Relaxed structures: NbRu5Si4

In NbRu5Si4, every Si atom was replaced by C, Al or Ge. Each began in the structure of NbRu5Si4, and the atoms and the lattice relaxed within its symmetry.

NbRu5Si4 (P4/mmm), relaxed in r2SCAN:
{"group": "P4/mmm", "cell": {"a": 2.911, "c": 15.339}, "sites": [["Nb", "1a", 0, 0, 0], ["Ru", "1d", 0.5, 0.5, 0.5], ["Ru", "2h", 0.5, 0.5, 0.1244], ["Ru", "2h", 0.5, 0.5, 0.3121], ["Si", "2g", 0, 0, 0.2108], ["Si", "2g", 0, 0, 0.4041]]}

NbRu5Si4 (P4/mmm), relaxed in PBEsol:
{"group": "P4/mmm", "cell": {"a": 2.907, "c": 15.28}, "sites": [["Nb", "1a", 0, 0, 0], ["Ru", "1d", 0.5, 0.5, 0.5], ["Ru", "2h", 0.5, 0.5, 0.1231], ["Ru", "2h", 0.5, 0.5, 0.3113], ["Si", "2g", 0, 0, 0.2104], ["Si", "2g", 0, 0, 0.4039]]}

NbRu5Si4 (P4/mmm), relaxed in HSE06:
{"group": "P4/mmm", "cell": {"a": 2.897, "c": 15.281}, "sites": [["Nb", "1a", 0, 0, 0], ["Ru", "1d", 0.5, 0.5, 0.5], ["Ru", "2h", 0.5, 0.5, 0.1248], ["Ru", "2h", 0.5, 0.5, 0.3123], ["Si", "2g", 0, 0, 0.2104], ["Si", "2g", 0, 0, 0.4041]]}

NbRu5C4 (P4/mmm), unstable to distortion according to a learned potential, relaxed in PBEsol:
{"group": "P4/mmm", "cell": {"a": 2.677, "c": 14.853}, "sites": [["C", "2g", 0, 0, 0.2046], ["C", "2g", 0, 0, 0.4001], ["Nb", "1a", 0, 0, 0], ["Ru", "1d", 0.5, 0.5, 0.5], ["Ru", "2h", 0.5, 0.5, 0.1479], ["Ru", "2h", 0.5, 0.5, 0.3284]]}

NbRu5C4 (P4/mmm), unstable to distortion according to a learned potential, relaxed in HSE06:
{"group": "P4/mmm", "cell": {"a": 2.673, "c": 14.894}, "sites": [["C", "2g", 0, 0, 0.2016], ["C", "2g", 0, 0, 0.4005], ["Nb", "1a", 0, 0, 0], ["Ru", "1d", 0.5, 0.5, 0.5], ["Ru", "2h", 0.5, 0.5, 0.1482], ["Ru", "2h", 0.5, 0.5, 0.3296]]}

NbRu5Al4 (P4/mmm), relaxed in HSE06:
{"group": "P4/mmm", "cell": {"a": 3.032, "c": 14.895}, "sites": [["Al", "2g", 0, 0, 0.209], ["Al", "2g", 0, 0, 0.4023], ["Nb", "1a", 0, 0, 0], ["Ru", "1d", 0.5, 0.5, 0.5], ["Ru", "2h", 0.5, 0.5, 0.1027], ["Ru", "2h", 0.5, 0.5, 0.301]]}

NbRu5Ge4 (P4/mmm), relaxed in PBEsol:
{"group": "P4/mmm", "cell": {"a": 2.993, "c": 15.451}, "sites": [["Ge", "2g", 0, 0, 0.2068], ["Ge", "2g", 0, 0, 0.4027], ["Nb", "1a", 0, 0, 0], ["Ru", "1d", 0.5, 0.5, 0.5], ["Ru", "2h", 0.5, 0.5, 0.115], ["Ru", "2h", 0.5, 0.5, 0.3067]]}

NbRu5Ge4 (P4/mmm), relaxed in HSE06:
{"group": "P4/mmm", "cell": {"a": 2.991, "c": 15.431}, "sites": [["Ge", "2g", 0, 0, 0.2072], ["Ge", "2g", 0, 0, 0.4029], ["Nb", "1a", 0, 0, 0], ["Ru", "1d", 0.5, 0.5, 0.5], ["Ru", "2h", 0.5, 0.5, 0.1151], ["Ru", "2h", 0.5, 0.5, 0.3068]]}

NbRu5Ge4 (P4/mmm), held on the lattice of NbRu5Si4, relaxed in r2SCAN:
{"group": "P4/mmm", "cell": {"a": 2.911, "c": 15.339}, "sites": [["Ge", "2g", 0, 0, 0.2077], ["Ge", "2g", 0, 0, 0.4031], ["Nb", "1a", 0, 0, 0], ["Ru", "1d", 0.5, 0.5, 0.5], ["Ru", "2h", 0.5, 0.5, 0.1165], ["Ru", "2h", 0.5, 0.5, 0.3075]]}

NbRu5Ge4 (P4/mmm), held on the lattice of NbRu5Si4, relaxed in PBEsol:
{"group": "P4/mmm", "cell": {"a": 2.907, "c": 15.279}, "sites": [["Ge", "2g", 0, 0, 0.2074], ["Ge", "2g", 0, 0, 0.403], ["Nb", "1a", 0, 0, 0], ["Ru", "1d", 0.5, 0.5, 0.5], ["Ru", "2h", 0.5, 0.5, 0.1157], ["Ru", "2h", 0.5, 0.5, 0.3072]]}

NbRu5Ge4 (P4/mmm), held on the lattice of NbRu5Si4, relaxed in HSE06:
{"group": "P4/mmm", "cell": {"a": 2.897, "c": 15.281}, "sites": [["Ge", "2g", 0, 0, 0.2077], ["Ge", "2g", 0, 0, 0.4031], ["Nb", "1a", 0, 0, 0], ["Ru", "1d", 0.5, 0.5, 0.5], ["Ru", "2h", 0.5, 0.5, 0.1159], ["Ru", "2h", 0.5, 0.5, 0.3072]]}
